Relaxed structures: ZnWN2

Films of ZnWN2 with (11-20) faces were cut to different thicknesses. Each has the bulk's composition, and bare surfaces. Indices refer to the conventional cell of the ordered crystal (P63/mmc). The in-plane lattice was held at the bulk's, and all atoms relaxed.

ZnWN2 (P63/mmc), relaxed in HSE06:
{"group": "P6_3/mmc", "cell": {"a": 2.895, "c": 10.756}, "sites": [["N", "4f", "1/3", "2/3", 0.6304], ["W", "2c", "1/3", "2/3", 0.25], ["Zn", "2a", 0, 0, 0]]}

The (11-20) surface of ZnWN2 (P63/mmc), 4.3 Å film, relaxed in HSE06:
24
Lattice="10.7564 0 0 0 5.0145 0 0 0 15.893" pbc="T T F"
Zn 0 2.507 6.305
Zn 5.378 2.507 6.305
N 1.27 1.138 6.355
N 4.108 1.138 6.355
N 6.649 3.876 6.355
N 9.486 3.876 6.355
W 8.067 0.009 6.597
W 2.689 5.006 6.597
Zn 0 0 7.946
Zn 5.378 0 7.946
N 6.852 1.308 7.946
N 9.282 1.308 7.946
W 2.689 2.207 7.946
W 8.067 2.807 7.946
N 1.474 3.706 7.946
N 3.904 3.706 7.946
W 8.067 0.009 9.296
W 2.689 5.006 9.296
N 1.27 1.138 9.538
N 4.108 1.138 9.538
N 6.649 3.876 9.538
N 9.486 3.876 9.538
Zn 0 2.507 9.588
Zn 5.378 2.507 9.588

The (11-20) surface of ZnWN2 (P63/mmc), 4.3 Å film, relaxed in PBEsol:
24
Lattice="10.7464 0 0 0 5.0108 0 0 0 15.893" pbc="T T F"
N 1.285 1.165 6.414
N 4.089 1.165 6.414
Zn 0 2.505 6.36
Zn 5.373 2.505 6.36
N 6.658 3.846 6.414
N 9.462 3.846 6.414
W 8.06 0.05 6.613
W 2.687 4.961 6.613
Zn 0 0 7.946
Zn 5.373 0 7.946
N 6.837 1.312 7.946
N 9.283 1.312 7.946
W 2.687 2.178 7.946
W 8.06 2.832 7.946
N 1.464 3.699 7.946
N 3.91 3.699 7.946
W 8.06 0.05 9.28
W 2.687 4.961 9.28
N 1.285 1.165 9.479
N 4.089 1.165 9.479
Zn 0 2.505 9.533
Zn 5.373 2.505 9.533
N 6.658 3.846 9.479
N 9.462 3.846 9.479

The (11-20) surface of ZnWN2 (P63/mmc), 4.3 Å film, relaxed in r2SCAN:
24
Lattice="10.7677 0 0 0 5.0293 0 0 0 15.893" pbc="T T F"
N 1.252 1.14 6.333
N 4.132 1.14 6.333
Zn 0 2.515 6.318
Zn 5.384 2.515 6.318
N 6.636 3.889 6.333
N 9.515 3.889 6.333
W 2.692 0.016 6.593
W 8.076 5.013 6.593
Zn 0 0 7.946
Zn 5.384 0 7.946
N 6.843 1.311 7.946
N 9.309 1.311 7.946
W 2.692 2.228 7.946
W 8.076 2.801 7.946
N 1.459 3.719 7.946
N 3.925 3.719 7.946
W 2.692 0.016 9.3
W 8.076 5.013 9.3
N 1.252 1.14 9.56
N 4.132 1.14 9.56
Zn 0 2.515 9.575
Zn 5.384 2.515 9.575
N 6.636 3.889 9.56
N 9.515 3.889 9.56

The (11-20) surface of ZnWN2 (P63/mmc), 5.8 Å film, relaxed in HSE06:
32
Lattice="10.7564 0 0 0 5.0145 0 0 0 17.3395" pbc="T T F"
Zn 0 2.507 6.21
Zn 5.378 2.507 6.21
N 1.298 1.192 6.326
N 4.08 1.192 6.326
N 6.676 3.823 6.326
N 9.458 3.823 6.326
W 8.067 0.031 6.653
W 2.689 4.983 6.653
Zn 0 0 7.512
Zn 5.378 0 7.512
W 2.689 2.319 7.883
W 8.067 2.695 7.883
N 6.87 1.07 8.049
N 9.265 1.07 8.049
N 1.492 3.944 8.049
N 3.887 3.944 8.049
N 1.492 1.437 9.29
N 3.887 1.437 9.29
N 6.87 3.578 9.29
N 9.265 3.578 9.29
W 8.067 0.188 9.457
W 2.689 4.827 9.457
Zn 0 2.507 9.828
Zn 5.378 2.507 9.828
W 2.689 2.476 10.686
W 8.067 2.539 10.686
N 6.676 1.315 11.014
N 9.458 1.315 11.014
N 1.298 3.699 11.014
N 4.08 3.699 11.014
Zn 0 0 11.129
Zn 5.378 0 11.129

The (11-20) surface of ZnWN2 (P63/mmc), 5.8 Å film, relaxed in PBEsol:
32
Lattice="10.7464 0 0 0 5.0108 0 0 0 17.3395" pbc="T T F"
Zn 0 2.505 6.311
Zn 5.373 2.505 6.311
N 1.315 1.222 6.352
N 4.058 1.222 6.352
N 6.689 3.788 6.352
N 9.431 3.788 6.352
W 8.06 0.063 6.658
W 2.687 4.948 6.658
Zn 0 0 7.471
Zn 5.373 0 7.471
W 2.687 2.305 7.87
W 8.06 2.706 7.87
N 6.852 1.072 8.049
N 9.267 1.072 8.049
N 1.479 3.939 8.049
N 3.894 3.939 8.049
N 1.479 1.434 9.291
N 3.894 1.434 9.291
N 6.852 3.577 9.291
N 9.267 3.577 9.291
W 8.06 0.2 9.47
W 2.687 4.811 9.47
Zn 0 2.505 9.869
Zn 5.373 2.505 9.869
W 2.687 2.443 10.681
W 8.06 2.568 10.681
Zn 0 0 11.029
Zn 5.373 0 11.029
N 6.689 1.283 10.988
N 9.431 1.283 10.988
N 1.315 3.728 10.988
N 4.058 3.728 10.988

The (11-20) surface of ZnWN2 (P63/mmc), 5.8 Å film, relaxed in r2SCAN:
32
Lattice="10.7677 0 0 0 5.0293 0 0 0 17.3395" pbc="T T F"
Zn 0 2.515 6.233
Zn 5.384 2.515 6.233
N 1.291 1.204 6.315
N 4.093 1.204 6.315
N 6.675 3.825 6.315
N 9.477 3.825 6.315
W 8.076 0.022 6.645
W 2.692 5.007 6.645
Zn 0 0 7.48
Zn 5.384 0 7.48
W 2.692 2.34 7.88
W 8.076 2.689 7.88
N 6.868 1.062 8.048
N 9.284 1.062 8.048
N 1.484 3.967 8.048
N 3.9 3.967 8.048
N 1.484 1.452 9.292
N 3.9 1.452 9.292
N 6.868 3.577 9.292
N 9.284 3.577 9.292
W 8.076 0.175 9.46
W 2.692 4.855 9.46
Zn 0 2.515 9.859
Zn 5.384 2.515 9.859
W 2.692 2.493 10.694
W 8.076 2.537 10.694
N 6.675 1.31 11.024
N 9.477 1.31 11.024
N 1.291 3.719 11.024
N 4.093 3.719 11.024
Zn 0 0 11.107
Zn 5.384 0 11.107

The (11-20) surface of ZnWN2 (P63/mmc), 7.2 Å film, relaxed in HSE06:
40
Lattice="10.7564 0 0 0 5.0145 0 0 0 18.7859" pbc="T T F"
Zn 0 2.507 6.188
Zn 5.378 2.507 6.188
N 1.301 1.176 6.328
N 4.077 1.176 6.328
N 6.679 3.839 6.328
N 9.455 3.839 6.328
W 8.067 0.065 6.619
W 2.689 4.95 6.619
Zn 0 0 7.51
Zn 5.378 0 7.51
W 2.689 2.249 7.892
W 8.067 2.765 7.892
N 6.83 1.188 7.965
N 9.305 1.188 7.965
N 1.452 3.827 7.965
N 3.927 3.827 7.965
W 8.067 0.356 9.393
N 1.518 1.393 9.393
N 3.86 1.393 9.393
Zn 0 2.507 9.393
Zn 5.378 2.507 9.393
N 6.896 3.621 9.393
N 9.239 3.621 9.393
W 2.689 4.659 9.393
N 6.83 1.188 10.821
N 9.305 1.188 10.821
N 1.452 3.827 10.821
N 3.927 3.827 10.821
W 2.689 2.249 10.894
W 8.067 2.765 10.894
Zn 0 0 11.276
Zn 5.378 0 11.276
W 8.067 0.065 12.167
W 2.689 4.95 12.167
N 1.301 1.176 12.458
N 4.077 1.176 12.458
N 6.679 3.839 12.458
N 9.455 3.839 12.458
Zn 0 2.507 12.598
Zn 5.378 2.507 12.598

The (11-20) surface of ZnWN2 (P63/mmc), 7.2 Å film, relaxed in PBEsol:
40
Lattice="10.7464 0 0 0 5.0108 0 0 0 18.7859" pbc="T T F"
Zn 0 2.505 6.218
Zn 5.373 2.505 6.218
N 1.329 1.228 6.357
N 4.044 1.228 6.357
N 6.702 3.783 6.357
N 9.417 3.783 6.357
W 8.06 0.092 6.613
W 2.687 4.918 6.613
Zn 0 0 7.414
Zn 5.373 0 7.414
W 2.687 2.256 7.883
W 8.06 2.755 7.883
N 6.817 1.155 7.97
N 9.302 1.155 7.97
N 1.444 3.855 7.97
N 3.929 3.855 7.97
W 8.06 0.323 9.393
N 1.518 1.415 9.393
N 3.855 1.415 9.393
Zn 0 2.505 9.393
Zn 5.373 2.505 9.393
N 6.892 3.596 9.393
N 9.228 3.596 9.393
W 2.687 4.688 9.393
N 6.817 1.155 10.816
N 9.302 1.155 10.816
N 1.444 3.855 10.816
N 3.929 3.855 10.816
W 2.687 2.256 10.903
W 8.06 2.755 10.903
Zn 0 0 11.372
Zn 5.373 0 11.372
W 8.06 0.092 12.173
W 2.687 4.918 12.173
N 1.329 1.228 12.429
N 4.044 1.228 12.429
N 6.702 3.783 12.429
N 9.417 3.783 12.429
Zn 0 2.505 12.568
Zn 5.373 2.505 12.568

The (11-20) surface of ZnWN2 (P63/mmc), 7.2 Å film, relaxed in r2SCAN:
40
Lattice="10.7677 0 0 0 5.0293 0 0 0 18.7859" pbc="T T F"
Zn 0 2.515 6.194
Zn 5.384 2.515 6.194
N 1.295 1.192 6.315
N 4.089 1.192 6.315
N 6.679 3.837 6.315
N 9.473 3.837 6.315
W 8.076 0.053 6.608
W 2.692 4.977 6.608
Zn 0 0 7.468
Zn 5.384 0 7.468
W 2.692 2.272 7.885
W 8.076 2.757 7.885
N 6.828 1.175 7.963
N 9.324 1.175 7.963
N 1.444 3.854 7.963
N 3.94 3.854 7.963
W 8.076 0.339 9.393
N 1.515 1.415 9.393
N 3.869 1.415 9.393
Zn 0 2.515 9.393
Zn 5.384 2.515 9.393
N 6.899 3.615 9.393
N 9.253 3.615 9.393
W 2.692 4.69 9.393
N 6.828 1.175 10.823
N 9.324 1.175 10.823
N 1.444 3.854 10.823
N 3.94 3.854 10.823
W 2.692 2.272 10.901
W 8.076 2.757 10.901
Zn 0 0 11.318
Zn 5.384 0 11.318
W 8.076 0.053 12.178
W 2.692 4.977 12.178
N 1.295 1.192 12.471
N 4.089 1.192 12.471
N 6.679 3.837 12.471
N 9.473 3.837 12.471
Zn 0 2.515 12.592
Zn 5.384 2.515 12.592
